Relaxed structures: Na2CoRuO4

Biaxial strain was applied to Na2CoRuO4 in the (100) plane. Positive strain is tensile. Indices refer to the conventional cell of the ordered crystal (C2/m). On the hexagonal axes of the simpler crystal in which Co and Ru aren't told apart, (100) is of the type {0001}. The atoms and the rest of the lattice relaxed, so that the only stress is the imposed one.

Na2CoRuO4 (C2/m), +0.8% biaxial strain in the (100) plane, spin-polarized, relaxed in PBE:
{"group": "C2/m", "cell": {"a": 10.891, "b": 3.052, "c": 5.34, "beta": 99.44}, "sites": [["Co", "2b", 0, 0.5, 0], ["Na", "4i", 0.2471, 0, 0.2438], ["O", "4i", 0.1009, 0, 0.8581], ["O", "4i", 0.1043, 0.5, 0.3799], ["Ru", "2c", 0, 0, 0.5]]}

Na2CoRuO4 (C2/m), +1.6% biaxial strain in the (100) plane, spin-polarized, relaxed in PBE:
{"group": "C2/m", "cell": {"a": 10.829, "b": 3.076, "c": 5.383, "beta": 99.53}, "sites": [["Co", "2b", 0, 0.5, 0], ["Na", "4i", 0.2469, 0, 0.2438], ["O", "4i", 0.1004, 0, 0.8572], ["O", "4i", 0.1037, 0.5, 0.3808], ["Ru", "2c", 0, 0, 0.5]]}

Na2CoRuO4 (C2/m), +2.4% biaxial strain in the (100) plane, spin-polarized, relaxed in PBE:
{"group": "C2/m", "cell": {"a": 10.767, "b": 3.1, "c": 5.425, "beta": 99.61}, "sites": [["Co", "2b", 0, 0.5, 0], ["Na", "4i", 0.2465, 0, 0.2439], ["O", "4i", 0.0999, 0, 0.856], ["O", "4i", 0.103, 0.5, 0.3821], ["Ru", "2c", 0, 0, 0.5]]}

Na2CoRuO4 (C2/m), +2.4% biaxial strain in the (100) plane, other dimensions held, spin-polarized, relaxed in PBE:
{"group": "C2/m", "cell": {"a": 10.958, "b": 3.1, "c": 5.425, "beta": 99.56}, "sites": [["Co", "2b", 0, 0.5, 0], ["Na", "4i", 0.2468, 0, 0.2444], ["O", "4i", 0.0993, 0, 0.8554], ["O", "4i", 0.102, 0.5, 0.3818], ["Ru", "2c", 0, 0, 0.5]]}
